Relaxed structures: Ba2N

Biaxial strain was applied to Ba2N in the (0001) plane. Positive strain is tensile. The atoms and the rest of the lattice relaxed, so that the only stress is the imposed one.

Ba2N (R-3m), relaxed in optB88-vdW (SIESTA):
{"group": "R-3m", "cell": {"a": 3.967, "c": 21.943}, "sites": [["Ba", "6c", 0, 0, 0.2644], ["N", "3a", 0, 0, 0]]}

Ba2N (R-3m), +1% biaxial strain in the (0001) plane, relaxed in PBEsol (our DFT code):
{"group": "R-3m", "cell": {"a": 3.967, "c": 22.363}, "sites": [["Ba", "6c", 0, 0, 0.2677], ["N", "3a", 0, 0, 0]]}

Ba2N (R-3m), +1% biaxial strain in the (0001) plane, relaxed in optB88-vdW (SIESTA):
{"group": "R-3m", "cell": {"a": 4.007, "c": 21.852}, "sites": [["Ba", "6c", 0, 0, 0.2645], ["N", "3a", 0, 0, 0]]}

Ba2N (R-3m), +2% biaxial strain in the (0001) plane, relaxed in PBEsol (our DFT code):
{"group": "R-3m", "cell": {"a": 4.006, "c": 22.292}, "sites": [["Ba", "6c", 0, 0, 0.2679], ["N", "3a", 0, 0, 0]]}

Ba2N (R-3m), +2% biaxial strain in the (0001) plane, relaxed in optB88-vdW (SIESTA):
{"group": "R-3m", "cell": {"a": 4.047, "c": 21.762}, "sites": [["Ba", "6c", 0, 0, 0.2647], ["N", "3a", 0, 0, 0]]}

Ba2N (R-3m), +3% biaxial strain in the (0001) plane, relaxed in PBEsol (our DFT code):
{"group": "R-3m", "cell": {"a": 4.046, "c": 22.228}, "sites": [["Ba", "6c", 0, 0, 0.2681], ["N", "3a", 0, 0, 0]]}

Ba2N (R-3m), +3% biaxial strain in the (0001) plane, relaxed in optB88-vdW (SIESTA):
{"group": "R-3m", "cell": {"a": 4.086, "c": 21.669}, "sites": [["Ba", "6c", 0, 0, 0.2648], ["N", "3a", 0, 0, 0]]}

Ba2N (R-3m), +3% biaxial strain in the (0001) plane, other dimensions held, relaxed in PBEsol (our DFT code):
{"group": "R-3m", "cell": {"a": 4.046, "c": 22.437}, "sites": [["Ba", "6c", 0, 0, 0.2686], ["N", "3a", 0, 0, 0]]}

Ba2N (R-3m), +3% biaxial strain in the (0001) plane, other dimensions held, relaxed in optB88-vdW (SIESTA):
{"group": "R-3m", "cell": {"a": 4.086, "c": 21.943}, "sites": [["Ba", "6c", 0, 0, 0.2653], ["N", "3a", 0, 0, 0]]}
